Relaxed structures: CaCuOS

In CaCuOS, every S atom was replaced by Se or Te. Each began in the structure of CaCuOS, and the atoms and the lattice relaxed within its symmetry.

CaCuOS (Pmmm), unstable to distortion according to a learned potential, relaxed in PBEsol (VASP):
{"group": "Pmmm", "cell": {"a": 3.634, "b": 4.01, "c": 4.395}, "sites": [["Ca", "1h", 0.5, 0.5, 0.5], ["Cu", "1a", 0, 0, 0], ["O", "1e", 0, 0.5, 0], ["S", "1c", 0, 0, 0.5]]}

CaCuOSe (Pmmm), unstable to distortion according to a learned potential, relaxed in PBEsol (VASP):
{"group": "Pmmm", "cell": {"a": 3.902, "b": 3.956, "c": 4.703}, "sites": [["Ca", "1h", 0.5, 0.5, 0.5], ["Cu", "1a", 0, 0, 0], ["O", "1e", 0, 0.5, 0], ["Se", "1c", 0, 0, 0.5]]}

CaCuOTe (Pmmm), unstable to distortion according to a learned potential, relaxed in PBEsol (VASP):
{"group": "Pmmm", "cell": {"a": 3.898, "b": 4.424, "c": 5.139}, "sites": [["Ca", "1h", 0.5, 0.5, 0.5], ["Cu", "1a", 0, 0, 0], ["O", "1b", 0.5, 0, 0], ["Te", "1c", 0, 0, 0.5]]}

CaCuOSe (Pmmm), held on the lattice of CaCuOS, relaxed in PBEsol (VASP):
{"group": "Pmmm", "cell": {"a": 3.634, "b": 4.01, "c": 4.395}, "sites": [["Ca", "1h", 0.5, 0.5, 0.5], ["Cu", "1a", 0, 0, 0], ["O", "1e", 0, 0.5, 0], ["Se", "1c", 0, 0, 0.5]]}
